Crystal record: Ca4Ir2Rh2AlGa (C2)

Ca4Ir2Rh2AlGa was modelled from Ca2IrRhGa (Imm2) by replacing 50% of the Ga by Al in an ordered pattern.

The geometry is from r2SCAN (our DFT code, 500 eV cutoff) under symmetry constraints. Values from the hybrid HSE06 (our DFT code), PBEsol (our DFT code) and the machine-learned potential PET-MAD-S 1.6 follow a separate relaxation.

Computing times, on virtual CPUs of a shared AMD EPYC server
Method | k-points | One run
r2SCAN (our DFT code) | 7×7×7 | 3.9 min on 1 CPU
PBEsol (our DFT code) | 7×7×7 | 3.2 min on 1 CPU
r2SCAN-L (VASP) | 7×7×7 | not given
r2SCAN+D3(BJ)-ATM (our DFT code) | 7×7×7 | 2.8 min on 1 CPU
HSE06 (our DFT code) | 7×7×7 | 2 min on 12 CPUs
HSE12s (our DFT code) | 7×7×7 | 2.2 min on 12 CPUs
PET-MAD-S 1.6 | n/a | under 1 s on 1 CPU
One run is the wall time to compute the 10-atom cell from scratch, at fixed geometry with those k-points, plus any analysis of its bands, orbitals and charges, which differs between methods.

HSE06 tends to make a metal's bands too wide and its moments too large, so a GGA is often nearer to measurement. The density of states is a broadened average over interpolated bands, and can be 20% or more from the value at the Fermi level itself.

Property | r2SCAN | HSE06 | PBEsol | PET-MAD-S 1.6
Formation energy (eV/atom) | −0.657 | −0.664 | −0.562 | −0.671
Volume per atom (Å³) | 20.36 | 20.41 | 19.95 | 20.41
Bulk modulus (GPa) | 92 | n/a | 93 | 86
Density of states within 0.4 eV of E_F (states/eV per atom) | 0.43 | 0.32 | 0.47 | n/a
Shear modulus (GPa) | 40 | n/a | 40 | 40
Debye temperature from elasticity (K) | 292 | n/a | 292 | 295

It has no band gap in r2SCAN. It has none in HSE06 or HSE12s either.

At 0 K, PBEsol finds no imaginary vibration at the zone centre.

The crystal is monoclinic (C2). Its primitive cell in POSCAR format:
Ca4Ir2Rh2AlGa
1.0
-1.9844 -4.4826 -2.8627
-1.9844 -4.4826 2.8627
-5.9492 4.4808 -2.8627
Ca Al Ga Rh Ir
4 1 1 2 2
Direct
0.2971 0.648 0.351
0.2968 0.1483 0.8524
0.703 0.8519 0.149
0.7041 0.3508 0.6476
0.9969 0.7531 0.75
0.9985 0.2515 0.25
0.2686 0.7284 0.9978
0.2694 0.2335 0.5022
0.7328 0.2649 0.9988
0.7339 0.7684 0.5012